Tetragonal Be5Se2Te3 from first principles

The starting structure is a calculated one, made by putting other elements into a structure from the Materials Project or the Crystallography Open Database and relaxing it with the learned potential PET-OMat.

Structure relaxed by r2SCAN in the program VASP. Relaxed separately: the hybrid HSE06 (VASP).

Computing times, on virtual CPUs of a shared AMD EPYC server
Method | k-points | One run
r2SCAN (VASP) | 7×7×7 | 5 min on 1 CPU
MGGAC (VASP) | 7×7×7 | 3.3 min on 1 CPU
mBJ (VASP) | 7×7×7 | 17 min on 1 CPU
HSE06 (VASP) | 4×4×4 | 4.2 min on 16 CPUs
sX-LDA (VASP) | 4×4×4 | 10 min on 16 CPUs
One run is the wall time to compute the 10-atom cell from scratch, at fixed geometry with those k-points, plus any analysis of its bands, orbitals and charges, which differs between methods. Semilocal runs correct the energies, forces and stresses of HSE06 (VASP) and sX-LDA (VASP) for a coarse k-mesh, and a single run's time leaves them out.

Spin-orbit coupling is left out of the properties listed below, though the crystal holds Te. For the thermal conductivity, force constants were fitted to randomly displaced supercells, with k-meshes of their own, for the phonons' Boltzmann equation with three-phonon, four-phonon and isotope scattering. The crystal is perfect, ordered and at its 0 K volume, and conduction and scattering by electrons are left out. With r2SCAN or PBEsol, half of about 90 measured crystals came within a fifth and nine in ten within a factor of 2, not counting the softest and most anharmonic, for which no value is given. Where no program gave Born charges under r2SCAN, PBEsol's were used, which in eleven tests changed a value by up to 4%. A random alloy can conduct several times less than an ordered one, and tens of times less if its masses differ widely. A learned potential lacks long-range dipole forces, and is typically 10 to 25% from DFT. The HSE06 k-mesh is coarse, which can put its gap about 0.05 eV off.

data_Be5Se2Te3
_symmetry_space_group_name_H-M 'I-4m2'
_symmetry_Int_Tables_number 119
_cell_length_a 3.875
_cell_length_b 3.875
_cell_length_c 27.227
_cell_angle_alpha 90
_cell_angle_beta 90
_cell_angle_gamma 90
loop_
_atom_site_label
_atom_site_fract_x
_atom_site_fract_y
_atom_site_fract_z
Be1 0 0 0
Be2 0 0 0.1968
Be3 0 0 0.4098
Se1 0 0.5 0.0451
Te1 0 0.5 0.25
Te2 0.5 0 0.1436

Property | Method and value
Band gap (eV) | r2SCAN gives 2.33, HSE06 gives 2.65
Formation energy (eV/atom) | r2SCAN gives −0.621, HSE06 gives −0.640
Volume per atom (Å³) | r2SCAN gives 20.44, HSE06 gives 20.11
Mean lattice thermal conductivity at 300 K (W/(m K)) | r2SCAN gives 36.2

In r2SCAN the valence edge is mainly Te p.

At 0 K, r2SCAN finds no imaginary vibration at the zone centre.